Relaxed structures: RuBiAs

Films of RuBiAs were cut with (001) or (010) faces. Each has the bulk's composition, and bare surfaces. Indices refer to the conventional cell of the ordered crystal (P21/c). The in-plane lattice was held at the bulk's, and all atoms relaxed.

The (001) surface of RuBiAs (P21/c), 9.0 Å film, relaxed in r2SCAN:
18
Lattice="6.4803 0 0 0 6.4602 0 0 0 20.4194" pbc="T T F"
Bi 0.69 5.603 6.683
As 3.899 4.292 6.819
Ru 5.928 3.189 6.96
Ru 3.1 6.313 7.611
As 5.271 0.983 7.651
Bi 2 2.436 7.808
Bi 5.974 4.022 9.552
As 2.682 5.44 9.74
Ru 4.83 0.072 9.879
Ru 1.959 3.302 10.541
As 4.108 2.21 10.68
Bi 0.816 0.792 10.868
Bi 4.789 5.666 12.612
Ru 3.69 3.083 12.809
As 1.519 4.213 12.768
Ru 0.862 6.419 13.459
As 2.891 1.062 13.6
Bi 6.1 2.373 13.736

The (001) surface of RuBiAs (P21/c), 9.0 Å film, relaxed in PBEsol:
18
Lattice="6.4357 0 0 0 6.4353 0 0 0 20.4194" pbc="T T F"
As 3.88 4.302 6.843
Bi 0.68 5.586 6.765
Ru 5.897 3.186 6.988
Ru 3.077 6.309 7.646
As 5.222 1.007 7.661
Bi 1.988 2.427 7.828
Bi 5.926 3.986 9.584
As 2.67 5.379 9.752
Ru 4.808 0.044 9.864
Ru 1.935 3.261 10.556
As 4.073 2.161 10.668
Bi 0.817 0.769 10.836
Bi 4.755 5.644 12.591
Ru 3.666 3.091 12.773
As 1.521 4.225 12.758
Ru 0.846 6.404 13.432
As 2.863 1.084 13.576
Bi 6.063 2.369 13.655
